Relaxed structures: K2B2S7

One point defect at a time was put into K2B2S7: S vacancy (site 2 of 4); S vacancy (site 3 of 4); K vacancy. The perfect cell has 44 atoms. Its lattice was held, and the atoms relaxed.

K2B2S7 (P-1), relaxed in r2SCAN:
{"group": "P-1", "cell": {"a": 6.848, "b": 8.212, "c": 10.528, "alpha": 87.35, "beta": 71.02, "gamma": 65.36}, "sites": [["B", "2i", 0.0102, 0.3819, 0.149], ["B", "2i", 0.0409, 0.1183, 0.3511], ["K", "2i", 0.3084, 0.8209, 0.0227], ["K", "2i", 0.3479, 0.3203, 0.5225], ["S", "2i", 0.0138, 0.379, 0.8406], ["S", "2i", 0.0942, 0.7482, 0.4748], ["S", "2i", 0.1729, 0.8842, 0.7297], ["S", "2i", 0.1833, 0.2484, 0.9749], ["S", "2i", 0.205, 0.2502, 0.2501], ["S", "2i", 0.2667, 0.8794, 0.3408], ["S", "2i", 0.2868, 0.6158, 0.7704]]}

K2B2S7 (P-1), relaxed in r2SCAN+rVV10:
{"group": "P-1", "cell": {"a": 6.74, "b": 8.074, "c": 10.46, "alpha": 88.38, "beta": 71.2, "gamma": 65.33}, "sites": [["B", "2i", 0.0089, 0.3828, 0.1494], ["B", "2i", 0.0411, 0.1173, 0.3507], ["K", "2i", 0.3123, 0.8182, 0.0219], ["K", "2i", 0.3475, 0.318, 0.5216], ["S", "2i", 0.0134, 0.375, 0.8389], ["S", "2i", 0.0989, 0.7437, 0.4734], ["S", "2i", 0.1747, 0.8872, 0.7315], ["S", "2i", 0.1844, 0.2438, 0.9735], ["S", "2i", 0.2075, 0.2502, 0.2501], ["S", "2i", 0.2732, 0.8752, 0.339], ["S", "2i", 0.2933, 0.6131, 0.7686]]}

A neutral S vacancy (site 2 of 4) in K2B2S7 (P-1), 44-atom cell, relaxed in r2SCAN:
43
Lattice="-7.4638 -3.4241 0.035 -1.081 3.4241 -9.8967 7.4638 -10.2723 -0.035" pbc="T T T"
K 0.173 -4.982 -9.766
S 0.804 -8.239 -9.638
K -7.217 -1.536 -9.604
S 0.691 -1.313 -9.626
B -3.827 -5.338 -8.472
S 1.836 -2.57 -8.396
B -3.783 1.516 -8.37
S 1.898 -9.421 -8.298
S 3.752 -6.996 -7.634
S -3.748 -3.6 -7.643
S -2.704 -6.559 -7.48
S -2.705 0.294 -7.353
S 5.798 -6.996 -7.231
S -1.706 -3.593 -7.221
S 0.215 -5.959 -6.564
S 0.17 0.837 -6.501
B -1.602 -5.356 -6.446
B -1.601 1.533 -6.382
S 1.278 -4.657 -5.314
K -5.552 -4.922 -5.166
S -6.134 -1.426 -5.161
K 1.777 -8.449 -5.138
K 4.402 -5.37 -4.771
S 5.069 -8.848 -4.68
S -2.337 -5.588 -4.695
K -2.785 -1.919 -4.629
B 0.525 -11.804 -3.465
B 0.698 -4.904 -3.502
S -1.241 -11.092 -3.352
S -1.171 -4.507 -3.318
S -6.886 -3.277 -2.627
S 1.628 -10.579 -2.473
S 1.573 -6.369 -2.549
S 1.514 -3.471 -2.504
S -4.841 -3.29 -2.221
S -3.235 -7.842 -1.673
B 2.703 -11.813 -1.464
B 2.379 -4.9 -1.542
S -2.977 -0.877 -1.529
S -2.014 -8.918 -0.337
K -1.473 -5.388 -0.265
K 6.124 -8.713 -0.234
S -1.888 -2.071 -0.196

A neutral S vacancy (site 2 of 4) in K2B2S7 (P-1), 44-atom cell, relaxed in PBEsol (doubtful: it relaxed to a cell whose proportions differ from the given one's by over 8%):
43
Lattice="-7.3647 -3.4004 0.018 -1.0886 3.4002 -9.816 7.3646 -10.2012 -0.0183" pbc="T T T"
K 0.164 -4.952 -9.687
S 0.748 -8.173 -9.567
K -7.127 -1.513 -9.541
S 0.64 -1.285 -9.541
B -3.803 -5.296 -8.404
S 1.77 -2.547 -8.298
B -3.765 1.512 -8.299
S 1.824 -9.348 -8.2
S -3.725 -3.565 -7.582
S 3.667 -6.937 -7.55
S -2.681 -6.518 -7.426
S -2.684 0.287 -7.298
S 5.719 -6.936 -7.167
S -1.677 -3.561 -7.18
S 0.227 -5.914 -6.528
S 0.185 0.843 -6.47
B -1.582 -5.312 -6.406
B -1.58 1.53 -6.341
S 1.271 -4.609 -5.259
K 1.738 -8.382 -5.086
K -5.503 -4.878 -5.135
S -6.04 -1.401 -5.119
S -2.337 -5.555 -4.676
K 4.352 -5.335 -4.721
S 4.974 -8.806 -4.645
K -2.743 -1.913 -4.603
B 0.671 -4.877 -3.467
B 0.5 -11.733 -3.428
S -1.258 -11.027 -3.306
S -1.183 -4.469 -3.285
S -6.815 -3.27 -2.612
S 1.535 -6.339 -2.517
S 1.484 -3.442 -2.476
S 1.6 -10.506 -2.447
S -4.766 -3.282 -2.223
S -3.186 -7.79 -1.68
B 2.674 -11.743 -1.451
B 2.343 -4.875 -1.521
S -2.916 -0.879 -1.538
S -1.971 -8.868 -0.333
K -1.46 -5.366 -0.276
K 6.017 -8.654 -0.215
S -1.845 -2.072 -0.182

A neutral S vacancy (site 2 of 4) in K2B2S7 (P-1), 44-atom cell, relaxed in r2SCAN+rVV10:
43
Lattice="-7.3373 -3.37 -0.043 -1.1658 3.37 -9.8332 7.3373 -10.1101 0.043" pbc="T T T"
K 0.099 -4.908 -9.711
K -7.177 -1.518 -9.612
S 0.659 -8.118 -9.545
S 0.545 -1.299 -9.523
B -3.853 -5.247 -8.442
S 1.694 -2.548 -8.292
B -3.816 1.492 -8.34
S 1.746 -9.292 -8.194
S -3.777 -3.511 -7.608
S 3.587 -6.861 -7.52
S -2.734 -6.473 -7.453
S -2.739 0.268 -7.324
S -1.729 -3.509 -7.205
S 5.638 -6.859 -7.129
S 0.177 -5.882 -6.539
S 0.125 0.802 -6.467
B -1.632 -5.268 -6.424
B -1.639 1.51 -6.353
S 1.232 -4.584 -5.28
K -5.519 -4.848 -5.176
S -6.051 -1.416 -5.201
K 1.65 -8.321 -5.065
S -2.374 -5.497 -4.677
K 4.275 -5.294 -4.681
S 4.898 -8.7 -4.577
K -2.771 -1.875 -4.639
B 0.645 -4.827 -3.471
B 0.476 -11.624 -3.43
S -1.283 -10.9 -3.322
S -1.217 -4.418 -3.295
S -6.813 -3.255 -2.663
S 1.518 -6.293 -2.512
S 1.458 -3.397 -2.466
S 1.579 -10.398 -2.44
S -4.761 -3.269 -2.272
S -3.173 -7.694 -1.704
S -2.91 -0.848 -1.566
B 2.322 -4.823 -1.5
B 2.651 -11.633 -1.431
S -1.948 -8.762 -0.368
K -1.446 -5.307 -0.28
K 6 -8.565 -0.16
S -1.829 -2.038 -0.224

A neutral S vacancy (site 3 of 4) in K2B2S7 (P-1), 44-atom cell, relaxed in r2SCAN:
43
Lattice="-7.4638 -3.4241 0.035 -1.081 3.4241 -9.8967 7.4638 -10.2723 -0.035" pbc="T T T"
S 0.825 -8.246 -9.623
K -7.035 -1.745 -9.618
K 0.499 -4.961 -9.524
S 1.713 -1.841 -9.267
B -3.891 -5.099 -8.654
B -3.745 1.502 -8.404
S 1.939 -9.451 -8.323
S -3.786 -3.397 -7.762
S 3.786 -7.011 -7.658
S -3.052 -6.384 -7.389
S -2.652 0.284 -7.395
S 5.834 -7.008 -7.265
S -1.783 -3.506 -7.16
S -0.034 -6.027 -6.458
S 0.203 0.831 -6.507
B -1.818 -5.271 -6.385
B -1.568 1.525 -6.404
K 1.778 -1.647 -5.251
K 1.821 -8.436 -5.2
S -6.126 -1.425 -5.157
S 1.203 -4.918 -5.147
K -2.925 -8.719 -4.794
S 5.088 -8.864 -4.713
S -2.52 -5.407 -4.603
K -2.912 -1.868 -4.615
B 0.527 -11.821 -3.464
S -1.242 -11.111 -3.367
B 0.511 -5.092 -3.347
S -1.276 -4.382 -3.246
S 0.656 -6.858 -2.601
S -6.877 -3.298 -2.627
S 1.621 -10.592 -2.466
S 2.72 -6.827 -2.264
S 1.578 -3.941 -2.205
S -4.834 -3.301 -2.206
S -2.87 -7.743 -1.704
B 2.705 -11.818 -1.458
S -2.98 -0.858 -1.529
B 2.893 -5.11 -1.344
S -1.708 -8.749 -0.295
K 6.154 -8.658 -0.239
K -1.125 -5.295 -0.189
S -1.854 -2.052 -0.229

A neutral S vacancy (site 3 of 4) in K2B2S7 (P-1), 44-atom cell, relaxed in PBEsol (doubtful: it relaxed to a cell whose proportions differ from the given one's by over 8%):
43
Lattice="-7.3647 -3.4004 0.018 -1.0886 3.4002 -9.816 7.3646 -10.2012 -0.0183" pbc="T T T"
S 0.784 -8.163 -9.548
K 0.469 -4.904 -9.451
K -6.937 -1.747 -9.547
S 1.639 -1.806 -9.195
B -3.876 -5.062 -8.593
B -3.717 1.492 -8.33
S 1.873 -9.378 -8.229
S -3.791 -3.371 -7.701
S 3.718 -6.957 -7.577
S -3.031 -6.345 -7.349
S -2.629 0.271 -7.329
S 5.77 -6.959 -7.199
S -1.783 -3.469 -7.111
S 0.219 0.821 -6.458
S -0.034 -5.975 -6.435
B -1.544 1.515 -6.352
B -1.81 -5.229 -6.35
K 1.769 -8.369 -5.153
K 1.723 -1.633 -5.162
S 1.188 -4.874 -5.103
S -6.028 -1.405 -5.108
K -2.89 -8.675 -4.765
S 4.993 -8.812 -4.665
S -2.525 -5.393 -4.587
K -2.867 -1.859 -4.579
B 0.508 -11.741 -3.419
S -1.253 -11.032 -3.318
B 0.482 -5.063 -3.326
S -1.298 -4.363 -3.214
S 0.625 -6.82 -2.576
S -6.804 -3.277 -2.597
S 1.607 -10.508 -2.44
S 2.691 -6.781 -2.251
S 1.547 -3.906 -2.205
S -4.756 -3.286 -2.195
S -2.821 -7.682 -1.718
S -2.902 -0.861 -1.536
B 2.687 -11.737 -1.441
B 2.848 -5.07 -1.339
S -1.676 -8.697 -0.295
K 6.07 -8.603 -0.218
K -1.137 -5.273 -0.194
S -1.799 -2.06 -0.214

A neutral S vacancy (site 3 of 4) in K2B2S7 (P-1), 44-atom cell, relaxed in r2SCAN+rVV10:
43
Lattice="-7.3373 -3.37 -0.043 -1.1658 3.37 -9.8332 7.3373 -10.1101 0.043" pbc="T T T"
K -6.98 -1.761 -9.619
S 0.686 -8.127 -9.517
K 0.425 -4.89 -9.443
S 1.533 -1.774 -9.186
B -3.947 -5.002 -8.625
B -3.77 1.471 -8.371
S 1.795 -9.334 -8.219
S -3.82 -3.306 -7.726
S 3.624 -6.881 -7.544
S -3.131 -6.304 -7.359
S -2.674 0.258 -7.359
S 5.678 -6.87 -7.166
S -1.81 -3.447 -7.148
S 0.166 0.803 -6.463
S -0.11 -5.997 -6.431
B -1.876 -5.205 -6.362
B -1.598 1.507 -6.369
K 1.651 -1.655 -5.174
S -6.04 -1.409 -5.182
K 1.725 -8.317 -5.133
S 1.141 -4.878 -5.144
K -2.921 -8.564 -4.795
S 4.924 -8.711 -4.604
S -2.575 -5.31 -4.578
K -2.897 -1.831 -4.618
B 0.476 -11.635 -3.416
S -1.284 -10.908 -3.331
B 0.46 -5.016 -3.338
S -1.317 -4.289 -3.232
S -6.809 -3.272 -2.654
S 0.611 -6.768 -2.56
S 1.57 -10.406 -2.416
S 2.68 -6.727 -2.237
S 1.541 -3.843 -2.23
S -4.761 -3.279 -2.245
S -2.795 -7.58 -1.734
S -2.911 -0.829 -1.558
B 2.652 -11.637 -1.413
B 2.837 -5.005 -1.33
S -1.666 -8.607 -0.315
S -1.786 -2.017 -0.254
K 6.036 -8.51 -0.158
K -1.045 -5.194 -0.186

A neutral K vacancy in K2B2S7 (P-1), 44-atom cell, spin-polarized, relaxed in r2SCAN:
43
Lattice="-7.4638 -3.4241 0.035 -1.081 3.4241 -9.8967 7.4638 -10.2723 -0.035" pbc="T T T"
K 0.275 -4.981 -9.676
S 0.806 -8.21 -9.647
K -7.206 -1.602 -9.611
S 0.817 -1.422 -9.644
B -3.747 -5.326 -8.411
B -3.776 1.547 -8.422
S 1.917 -9.409 -8.341
S 1.943 -2.593 -8.323
S 3.763 -6.97 -7.663
S -3.686 -3.574 -7.636
S -2.684 0.316 -7.455
S -2.653 -6.548 -7.409
S 5.798 -6.988 -7.223
S -1.682 -3.553 -7.144
S 0.22 -5.987 -6.529
S 0.174 0.86 -6.548
B -1.56 -5.322 -6.417
B -1.611 1.518 -6.412
K 1.873 -8.496 -5.175
S 1.315 -4.797 -5.199
S -6.141 -1.463 -5.168
K -5.6 -4.917 -5.137
S 5.071 -8.932 -4.722
K -2.918 -8.696 -4.713
S -2.352 -5.432 -4.67
B 0.479 -11.805 -3.488
B 0.507 -4.946 -3.473
S -1.295 -11.133 -3.396
S -1.261 -4.251 -3.364
S 0.578 -6.702 -2.69
S -6.908 -3.298 -2.66
S 1.55 -10.582 -2.475
S 1.604 -3.728 -2.464
S 2.623 -6.712 -2.288
S -4.894 -3.294 -2.18
S -2.994 -7.699 -1.558
S -3.02 -0.876 -1.647
B 2.664 -11.794 -1.492
B 2.696 -4.965 -1.482
K 6.094 -8.709 -0.29
S -1.905 -1.977 -0.274
S -1.87 -8.881 -0.25
K -1.362 -5.237 -0.209

A neutral K vacancy in K2B2S7 (P-1), 44-atom cell, spin-polarized, relaxed in PBEsol (doubtful: it relaxed to a cell whose proportions differ from the given one's by over 8%):
43
Lattice="-7.3647 -3.4004 0.018 -1.0886 3.4002 -9.816 7.3646 -10.2012 -0.0183" pbc="T T T"
S 0.743 -8.143 -9.582
K 0.276 -4.942 -9.6
S 0.774 -1.396 -9.574
K -7.118 -1.584 -9.549
B -3.767 1.543 -8.35
B -3.715 -5.281 -8.345
S 1.833 -9.337 -8.247
S 1.883 -2.565 -8.229
S 3.67 -6.914 -7.576
S -3.653 -3.537 -7.575
S -2.618 -6.506 -7.361
S -2.682 0.305 -7.392
S 5.709 -6.937 -7.148
S -1.639 -3.519 -7.108
S 0.247 -5.935 -6.498
S 0.173 0.852 -6.51
B -1.529 -5.275 -6.378
B -1.602 1.505 -6.366
K 1.803 -8.436 -5.123
K -5.54 -4.864 -5.1
S 1.319 -4.747 -5.14
S -6.061 -1.439 -5.126
S 4.962 -8.888 -4.676
K -2.872 -8.636 -4.679
S -2.338 -5.415 -4.656
B 0.449 -11.742 -3.452
B 0.487 -4.913 -3.437
S -1.322 -11.073 -3.343
S -1.272 -4.22 -3.33
S 0.552 -6.66 -2.659
S -6.85 -3.288 -2.634
S 1.518 -10.509 -2.454
S 1.585 -3.694 -2.441
S 2.603 -6.674 -2.272
S -4.824 -3.287 -2.183
S -2.963 -0.872 -1.656
S -2.922 -7.653 -1.576
B 2.632 -11.723 -1.484
B 2.676 -4.936 -1.471
K 5.989 -8.654 -0.257
S -1.868 -1.971 -0.259
S -1.816 -8.834 -0.245
K -1.363 -5.198 -0.215

A neutral K vacancy in K2B2S7 (P-1), 44-atom cell, spin-polarized, relaxed in r2SCAN+rVV10:
43
Lattice="-7.3373 -3.37 -0.043 -1.1658 3.37 -9.8332 7.3373 -10.1101 0.043" pbc="T T T"
S 0.675 -8.103 -9.558
K 0.181 -4.921 -9.605
K -7.158 -1.582 -9.63
S 0.659 -1.407 -9.553
B -3.791 -5.227 -8.378
B -3.793 1.518 -8.392
S 1.783 -9.293 -8.243
S 1.783 -2.57 -8.227
S -3.741 -3.48 -7.592
S 3.609 -6.843 -7.541
S -2.7 -6.45 -7.375
S -2.701 0.283 -7.428
S 5.65 -6.859 -7.115
S -1.729 -3.453 -7.115
S 0.156 -5.912 -6.491
S 0.151 0.824 -6.517
B -1.612 -5.221 -6.382
B -1.63 1.484 -6.383
S 1.264 -4.738 -5.162
S -6.036 -1.455 -5.208
K 1.766 -8.363 -5.109
K 1.732 -1.513 -5.111
K -2.893 -8.538 -4.71
S 4.922 -8.811 -4.618
S -2.409 -5.317 -4.638
B 0.446 -11.628 -3.455
S -1.325 -10.951 -3.371
B 0.443 -4.86 -3.439
S -1.311 -4.131 -3.345
S -6.815 -3.277 -2.694
S 0.503 -6.614 -2.649
S 1.508 -10.4 -2.438
S 1.546 -3.646 -2.434
S 2.555 -6.631 -2.264
S -4.79 -3.268 -2.248
S -2.939 -0.835 -1.683
S -2.941 -7.555 -1.597
B 2.628 -11.614 -1.464
B 2.631 -4.888 -1.45
S -1.818 -8.721 -0.276
S -1.83 -1.933 -0.305
K 5.98 -8.553 -0.205
K -1.363 -5.148 -0.219
